Relaxed structures: Nb7MoN8

One point defect at a time was put into Nb7MoN8: Nb vacancy (site 2 of 5); Nb vacancy (site 5 of 5). The perfect cell has 32 atoms. Its lattice was held, and the atoms relaxed.

Nb7MoN8 (Pmm2), relaxed in r2SCAN (VASP):
{"group": "Pmm2", "cell": {"a": 2.959, "b": 11.174, "c": 5.119}, "sites": [["Mo", "1c", 0.5, 0, 0.6653], ["N", "2g", 0, 0.1219, 0.5025], ["N", "2g", 0, 0.3743, 0.5002], ["N", "2h", 0.5, 0.1227, 0.9977], ["N", "2h", 0.5, 0.3744, 0.9998], ["Nb", "1a", 0, 0, 0.1682], ["Nb", "1b", 0, 0.5, 0.1665], ["Nb", "1d", 0.5, 0.5, 0.6666], ["Nb", "2g", 0, 0.2494, 0.8334], ["Nb", "2h", 0.5, 0.2499, 0.3331]]}

Nb7MoN8 (Pmm2), relaxed in PBEsol (VASP):
{"group": "Pmm2", "cell": {"a": 2.949, "b": 11.007, "c": 5.101}, "sites": [["Mo", "1c", 0.5, 0, 0.6656], ["N", "2g", 0, 0.1222, 0.5028], ["N", "2g", 0, 0.3743, 0.5002], ["N", "2h", 0.5, 0.1229, 0.9974], ["N", "2h", 0.5, 0.3744, 0.9998], ["Nb", "1a", 0, 0, 0.1678], ["Nb", "1b", 0, 0.5, 0.1665], ["Nb", "1d", 0.5, 0.5, 0.6666], ["Nb", "2g", 0, 0.2494, 0.8334], ["Nb", "2h", 0.5, 0.2497, 0.3332]]}

A neutral Nb vacancy (site 2 of 5) in Nb7MoN8 (Pmm2), 32-atom cell, relaxed in r2SCAN (VASP):
{"group": "Amm2", "cell": {"a": 11.174, "b": 5.918, "c": 10.237}, "sites": [["Mo", "2a", 0, 0, 0.417], ["Mo", "2a", 0, 0, 0.9173], ["N", "4c", 0.1238, 0, 0.7529], ["N", "4c", 0.125, 0, 0.2512], ["N", "4c", 0.3745, 0, 0.7443], ["N", "4c", 0.3779, 0, 0.25], ["N", "8f", 0.1229, 0.2475, 0.998], ["N", "8f", 0.3744, 0.2414, 0.5029], ["Nb", "2b", 0.5, 0, 0.4208], ["Nb", "4c", 0.2498, 0, 0.5834], ["Nb", "4c", 0.2565, 0, 0.0826], ["Nb", "4d", 0, 0.2492, 0.1661], ["Nb", "4e", 0.5, 0.2429, 0.6646], ["Nb", "8f", 0.2558, 0.2487, 0.8337]]}

A neutral Nb vacancy (site 2 of 5) in Nb7MoN8 (Pmm2), 32-atom cell, relaxed in PBEsol (VASP):
{"group": "Amm2", "cell": {"a": 11.007, "b": 5.898, "c": 10.202}, "sites": [["Mo", "2a", 0, 0, 0.4168], ["Mo", "2a", 0, 0, 0.917], ["N", "4c", 0.1241, 0, 0.7533], ["N", "4c", 0.1253, 0, 0.2515], ["N", "4c", 0.3744, 0, 0.7449], ["N", "4c", 0.3777, 0, 0.25], ["N", "8f", 0.1232, 0.2473, 0.9977], ["N", "8f", 0.3742, 0.2424, 0.5026], ["Nb", "2b", 0.5, 0, 0.4206], ["Nb", "4c", 0.2493, 0, 0.5833], ["Nb", "4c", 0.2563, 0, 0.0825], ["Nb", "4d", 0, 0.2493, 0.1662], ["Nb", "4e", 0.5, 0.2437, 0.6648], ["Nb", "8f", 0.2558, 0.2486, 0.8337]]}

A neutral Nb vacancy (site 5 of 5) in Nb7MoN8 (Pmm2), 32-atom cell, relaxed in r2SCAN (VASP):
{"group": "Amm2", "cell": {"a": 11.174, "b": 5.918, "c": 10.237}, "sites": [["Mo", "4d", 0, 0.2497, 0.1677], ["N", "4c", 0.1229, 0, 0.7502], ["N", "4c", 0.124, 0, 0.2485], ["N", "4c", 0.3744, 0, 0.7445], ["N", "4c", 0.3777, 0, 0.2499], ["N", "8f", 0.1238, 0.2478, 0.0003], ["N", "8f", 0.3746, 0.2412, 0.5029], ["Nb", "2a", 0, 0, 0.4154], ["Nb", "2a", 0, 0, 0.9161], ["Nb", "2b", 0.5, 0, 0.4211], ["Nb", "4c", 0.2495, 0, 0.5833], ["Nb", "4c", 0.2557, 0, 0.0823], ["Nb", "4e", 0.5, 0.243, 0.6646], ["Nb", "8f", 0.2563, 0.2487, 0.8339]]}

A neutral Nb vacancy (site 5 of 5) in Nb7MoN8 (Pmm2), 32-atom cell, relaxed in PBEsol (VASP):
{"group": "Amm2", "cell": {"a": 11.007, "b": 5.898, "c": 10.202}, "sites": [["Mo", "4d", 0, 0.2497, 0.1675], ["N", "4c", 0.1232, 0, 0.7501], ["N", "4c", 0.1242, 0, 0.2484], ["N", "4c", 0.3742, 0, 0.7452], ["N", "4c", 0.3774, 0, 0.2499], ["N", "8f", 0.124, 0.2476, 0.0005], ["N", "8f", 0.3744, 0.2423, 0.5025], ["Nb", "2a", 0, 0, 0.4157], ["Nb", "2a", 0, 0, 0.9163], ["Nb", "2b", 0.5, 0, 0.4208], ["Nb", "4c", 0.2493, 0, 0.5833], ["Nb", "4c", 0.2557, 0, 0.0823], ["Nb", "4e", 0.5, 0.2437, 0.6647], ["Nb", "8f", 0.2562, 0.2486, 0.8339]]}
